Relaxed structures: Hf2ZrInC

One point defect at a time was put into Hf2ZrInC: Hf vacancy; H interstitial. The perfect cell has 30 atoms. Its lattice was held, and the atoms relaxed.

Hf2ZrInC (P4/mmm), relaxed in PBEsol:
{"group": "P4/mmm", "cell": {"a": 4.463, "c": 4.539}, "sites": [["C", "1b", 0, 0, 0.5], ["Hf", "2e", 0, 0.5, 0.5], ["In", "1c", 0.5, 0.5, 0], ["Zr", "1a", 0, 0, 0]]}

Hf2ZrInC (P4/mmm), relaxed in r2SCAN+rVV10:
{"group": "P4/mmm", "cell": {"a": 4.481, "c": 4.568}, "sites": [["C", "1b", 0, 0, 0.5], ["Hf", "2e", 0, 0.5, 0.5], ["In", "1c", 0.5, 0.5, 0], ["Zr", "1a", 0, 0, 0]]}

A neutral Hf vacancy in Hf2ZrInC (P4/mmm), 30-atom cell, relaxed in r2SCAN:
{"group": "C2/m", "cell": {"a": 12.837, "b": 8.985, "c": 10.21, "beta": 109.48}, "sites": [["C", "4h", 0, 0.2482, 0.5], ["C", "8j", 0.1678, 0.2499, 0.1714], ["Hf", "2c", 0, 0, 0.5], ["Hf", "4g", 0, 0.2668, 0], ["Hf", "4i", 0.154, 0, 0.1557], ["Hf", "4i", 0.1798, 0.5, 0.1738], ["Hf", "8j", 0.1647, 0.276, 0.6638], ["In", "4i", 0.0805, 0, 0.8282], ["In", "4i", 0.0861, 0.5, 0.8394], ["In", "4i", 0.2403, 0, 0.4986], ["Zr", "4e", 0.25, 0.25, 0], ["Zr", "8j", 0.084, 0.2688, 0.3372]]}

A neutral Hf vacancy in Hf2ZrInC (P4/mmm), 30-atom cell, relaxed in PBEsol:
{"group": "C2/m", "cell": {"a": 12.731, "b": 8.926, "c": 10.115, "beta": 109.3}, "sites": [["C", "4h", 0, 0.2491, 0.5], ["C", "8j", 0.1678, 0.2499, 0.1709], ["Hf", "2c", 0, 0, 0.5], ["Hf", "4g", 0, 0.2654, 0], ["Hf", "4i", 0.1547, 0, 0.1562], ["Hf", "4i", 0.179, 0.5, 0.1733], ["Hf", "8j", 0.1649, 0.2745, 0.6639], ["In", "4i", 0.0803, 0, 0.8275], ["In", "4i", 0.0858, 0.5, 0.8389], ["In", "4i", 0.2403, 0, 0.4986], ["Zr", "4e", 0.25, 0.25, 0], ["Zr", "8j", 0.0841, 0.2682, 0.337]]}

A neutral H interstitial in Hf2ZrInC (P4/mmm), 30-atom cell, relaxed in r2SCAN:
31
Lattice="-4.4924 4.4924 4.5842 -4.4924 -4.4924 4.5842 4.4924 0 9.1684" pbc="T T T"
C 0.006 0.002 2.341
Hf -2.246 -0.001 2.359
In -2.119 -2.246 4.543
Zr -4.492 -4.161 4.644
Zr -4.492 -0.331 4.644
Zr 0.047 -0.197 4.635
In -2.267 2.246 4.644
H -4.526 -2.246 5.297
Hf -4.461 2.246 6.696
Hf -2.238 -0.068 6.904
Hf -6.738 0.001 6.944
C -4.486 -0.002 6.925
C 0 0.001 6.921
Hf 2.243 0.043 6.968
Hf 0.049 -2.246 7.135
Hf -4.515 -2.246 7.204
In -2.242 -2.246 9.236
Zr -4.445 0.197 9.219
Zr -0.043 0.176 9.222
In -2.239 2.246 9.215
Hf -4.542 -2.246 11.311
Hf 0.022 -2.246 11.309
C -4.492 -0.001 11.505
C 0 0.013 11.515
Hf -6.731 0.068 11.488
Hf -2.249 -0.043 11.552
Hf -0.024 2.246 11.731
In -2.386 -2.246 13.765
Zr -4.536 -0.176 13.806
In -2.229 2.246 13.814
C -4.493 -0.013 16.099

A neutral H interstitial in Hf2ZrInC (P4/mmm), 30-atom cell, relaxed in PBEsol:
31
Lattice="-4.4628 4.4628 4.5389 -4.4628 -4.4628 4.5389 4.4628 0 9.0777" pbc="T T T"
Hf -2.231 -0.005 2.335
C 0.005 0.001 2.321
In -2.11 -2.231 4.514
Zr -4.462 -4.156 4.598
Zr -4.462 -0.307 4.598
Zr 0.044 -0.187 4.591
In -2.254 2.231 4.598
H -4.491 -2.231 5.201
Hf -4.43 2.231 6.641
Hf -2.225 -0.064 6.84
Hf -6.693 0.005 6.874
C -4.458 -0.001 6.86
C 0 0.001 6.857
Hf 2.229 0.042 6.895
Hf -4.486 -2.231 7.125
Hf 0.047 -2.231 7.062
In -2.23 -2.231 9.144
Zr -4.419 0.187 9.13
Zr -0.041 0.168 9.131
In -2.226 2.231 9.127
Hf -4.511 -2.231 11.204
Hf 0.019 -2.231 11.193
C -4.462 -0.001 11.396
Hf -2.234 -0.042 11.434
C 0 0.011 11.401
Hf -6.687 0.064 11.379
Hf -0.022 2.231 11.606
In -2.364 -2.231 13.644
Zr -4.504 -0.168 13.67
In -2.21 2.231 13.678
C -4.463 -0.011 15.939

A neutral H interstitial in Hf2ZrInC (P4/mmm), 30-atom cell, relaxed in r2SCAN+rVV10:
31
Lattice="-4.4806 4.4806 4.5684 -4.4806 -4.4806 4.5684 4.4806 0 9.1367" pbc="T T T"
C 0.006 0.001 2.333
Hf -2.24 0 2.35
In -2.115 -2.24 4.528
Zr -4.48 -4.152 4.628
Zr -4.48 -0.328 4.628
Zr 0.046 -0.198 4.619
In -2.261 2.24 4.628
H -4.512 -2.24 5.275
Hf -4.449 2.24 6.671
Hf -2.233 -0.068 6.881
Hf -6.72 0 6.919
C -4.474 -0.001 6.902
C 0 0.001 6.898
Hf 2.237 0.044 6.944
Hf 0.049 -2.24 7.113
Hf -4.503 -2.24 7.181
In -2.236 -2.24 9.205
Zr -4.435 0.198 9.188
Zr -0.043 0.177 9.19
In -2.234 2.24 9.183
Hf -4.53 -2.24 11.27
Hf 0.023 -2.24 11.266
Hf -6.713 0.068 11.449
C -4.48 -0.001 11.466
Hf -2.243 -0.044 11.512
C 0 0.013 11.475
Hf -0.024 2.24 11.692
In -2.377 -2.24 13.72
Zr -4.523 -0.177 13.758
In -2.223 2.24 13.766
C -4.481 -0.013 16.043
